Computed properties of HgInBr (F-43m)

HgInBr was derived from HgInI (F-43m) by replacing I by Br.

Method
HSE06: hybrid DFT (VASP), gave the structure
r2SCAN: meta-GGA DFT (VASP), relaxed for itself
SevenNet-l3i5: machine-learned potential, relaxed for itself

Computing times, on virtual CPUs of a shared Intel Xeon server
Method | k-points | One run
HSE06 (VASP) | 4×4×4 | not given
r2SCAN (VASP) | 6×6×6 | not given
MS2 (GPAW) | 6×6×6 | 96 s on 2 CPUs
B1WC (VASP) | 3×3×3 | not given
SevenNet-l3i5 | n/a | under 1 s on 1 CPU
One run is the wall time to compute the 3-atom cell from scratch, at fixed geometry with those k-points, plus any analysis of its bands, orbitals and charges, which differs between methods. Semilocal runs correct the energies, forces and stresses of HSE06 (VASP) for a coarse k-mesh, and a single run's time leaves them out.

Spin-orbit coupling is left out of the properties listed below, though the crystal holds Hg. The formation energy's elemental references include the Br2 molecule.

Structure
The crystal is cubic (F-43m). Its primitive cell in extended XYZ format, in Å:
3
Lattice="0 3.8122 3.8122 3.8122 0 3.8122 3.8122 3.8122 0" pbc="T T T"
In 5.718 5.718 5.718
Br 3.812 3.812 3.812
Hg 0 0 0

Properties
Property | Method and value
Band gap (eV) | HSE06 gives 1.17, r2SCAN gives 0.88
Formation energy (eV/atom) | HSE06 gives −0.435, r2SCAN gives −0.482, SevenNet-l3i5 gives −0.343
Volume per atom (Å³) | HSE06 gives 36.93, r2SCAN gives 35.24, SevenNet-l3i5 gives 39.82
Harmonic-mean electron mass (m_e) | r2SCAN gives 0.427
Harmonic-mean hole mass (m_e) | r2SCAN gives 0.19

In HSE06 the gap is indirect; the valence edge is mainly In s and Hg s; the conduction edge is mainly In p and Hg p. LDA in the program GPAW disagrees on the band gap, giving 0.00 eV. vdW-DF2 typically makes a semiconductor's gap 1.0 eV too narrow. VdW-DF2 in the program VASP disagrees on the band gap, giving 1.77 eV.

Stability
At 0 K, PBEsol in the program Quantum ESPRESSO finds no imaginary vibration at the zone centre, though SevenNet-l3i5 finds a vibration that is very soft or unstable.